Relaxed structures: Sc6BiSe3

Films of Sc6BiSe3 with (010) faces were cut to different thicknesses. Each has the bulk's composition, and bare surfaces. Indices refer to the conventional cell of the ordered crystal (P21/m). The in-plane lattice was held at the bulk's, and all atoms relaxed.

Sc6BiSe3 (P21/m), relaxed in PBEsol:
{"group": "P2_1/m", "cell": {"a": 11.103, "b": 3.844, "c": 11.391, "beta": 115.88}, "sites": [["Bi", "2e", 0.0806, 0.75, 0.2287], ["Sc", "2e", 0.0705, 0.25, 0.4196], ["Sc", "2e", 0.1007, 0.75, 0.9661], ["Sc", "2e", 0.2063, 0.25, 0.7696], ["Sc", "2e", 0.2904, 0.25, 0.2504], ["Sc", "2e", 0.3637, 0.75, 0.5083], ["Sc", "2e", 0.4516, 0.75, 0.0905], ["Se", "2e", 0.1763, 0.75, 0.5976], ["Se", "2e", 0.2772, 0.25, 0.0194], ["Se", "2e", 0.4768, 0.75, 0.3382]]}

The (010) surface of Sc6BiSe3 (P21/m), 3.8 Å film, relaxed in PBEsol:
20
Lattice="11.3909 0.0001 0 -4.8472 9.9892 0 0 0 14.922" pbc="T T F"
Se 7.522 7.369 5.611
Sc 5.028 8.158 5.703
Se 4.21 5.691 5.854
Bi 1.756 1.592 6.206
Sc 10.352 1.052 7.141
Sc 3.884 3.459 7.139
Sc -1.807 6.79 7.16
Se 0.601 8.066 7.277
Sc 2.603 9.815 7.278
Sc 0.187 4.016 7.364
Sc 3.941 0.174 7.644
Se 5.943 1.923 7.645
Sc 6.357 5.974 7.558
Sc 8.35 3.199 7.762
Sc 2.659 6.53 7.783
Sc -3.808 8.938 7.781
Bi 4.788 8.397 8.716
Se 2.334 4.298 9.068
Sc 1.515 1.832 9.219
Se -0.978 2.621 9.311

The (010) surface of Sc6BiSe3 (P21/m), 3.8 Å film, relaxed in r2SCAN:
20
Lattice="11.4959 -0.015 0 -4.9052 10.2083 0 0 0 14.922" pbc="T T F"
Se 7.561 7.676 5.682
Sc 4.987 8.26 5.7
Se 4.289 5.729 5.899
Bi 1.783 1.64 6.189
Sc 10.42 1.083 6.933
Sc 3.933 3.48 7.197
Sc -1.792 6.993 7.154
Se 0.589 8.29 7.248
Sc 2.647 10.012 7.179
Sc 0.106 4.048 7.334
Sc 6.485 6.145 7.588
Sc 3.944 0.181 7.743
Se 6.002 1.904 7.674
Sc 2.657 6.713 7.725
Sc 8.382 3.201 7.768
Sc -3.829 9.111 7.989
Bi 4.808 8.553 8.733
Se 2.302 4.464 9.023
Sc 1.604 1.934 9.222
Se -0.97 2.517 9.24

The (010) surface of Sc6BiSe3 (P21/m), 5.8 Å film, relaxed in PBEsol:
30
Lattice="11.3909 0.0001 0 -4.8472 9.9892 0 0 0 16.844" pbc="T T F"
Se 2.523 6.185 5.786
Bi 1.984 0.8 6.178
Se 5.847 1.194 6.349
Se 7.357 7.141 6.28
Sc -1.655 7.948 6.724
Sc 1.874 8.69 6.749
Sc 10.542 1.501 6.819
Sc 0.09 5.253 6.818
Sc 3.972 3.035 6.85
Sc 4.871 6.924 6.869
Sc 4.19 0.37 8.422
Sc 7.267 1.912 8.422
Sc 1.293 2.746 8.422
Se 9.636 3.501 8.422
Se 5.35 4.751 8.422
Sc 2.62 5.574 8.422
Sc 7.943 5.702 8.422
Se 0.312 7.523 8.422
Sc -4.098 9.048 8.422
Bi 4.248 9.427 8.422
Sc 10.542 1.501 10.025
Sc 3.972 3.035 9.994
Sc 0.09 5.253 10.026
Sc 4.871 6.924 9.975
Sc -1.655 7.948 10.12
Sc 1.874 8.69 10.095
Se 5.847 1.194 10.495
Se 7.357 7.141 10.564
Bi 1.984 0.8 10.666
Se 2.523 6.185 11.058

The (010) surface of Sc6BiSe3 (P21/m), 7.7 Å film, relaxed in PBEsol:
40
Lattice="11.3909 0.0001 0 -4.8472 9.9892 0 0 0 18.7659" pbc="T T F"
Bi 2.545 0.985 6.088
Se 7.13 7.692 6.316
Se 6.332 1.797 6.438
Se 2.278 5.153 6.418
Sc 11.053 0.478 6.596
Sc 4.71 6.902 6.582
Sc 2.098 9.292 6.579
Sc 4.318 3.48 6.883
Sc -1.768 8.185 6.896
Se -1.084 2.896 7.8
Sc -0.201 5.521 7.771
Sc 1.568 2.861 8.117
Se 0.559 8.114 8.288
Sc 4.574 0.727 8.391
Sc 8.033 5.899 8.426
Bi 4.261 9.139 8.451
Sc 7.844 2.114 8.635
Se 5.275 5.28 8.646
Sc 2.685 6.442 8.713
Sc -4.06 8.858 8.841
Sc 10.604 1.132 9.925
Sc 3.859 3.548 10.053
Se 1.269 4.71 10.12
Sc -1.301 7.875 10.131
Bi 2.283 0.85 10.315
Sc -1.49 4.09 10.34
Sc 1.97 9.262 10.375
Se 5.984 1.875 10.478
Sc 4.975 7.128 10.649
Sc 6.744 4.469 10.995
Se 7.628 7.093 10.966
Sc 8.312 1.804 11.87
Sc 2.226 6.509 11.883
Sc 4.446 0.697 12.187
Sc 1.834 3.087 12.184
Sc -4.51 9.511 12.17
Se 4.265 4.837 12.348
Se 0.212 8.192 12.328
Se -0.586 2.297 12.45
Bi 3.999 9.004 12.678
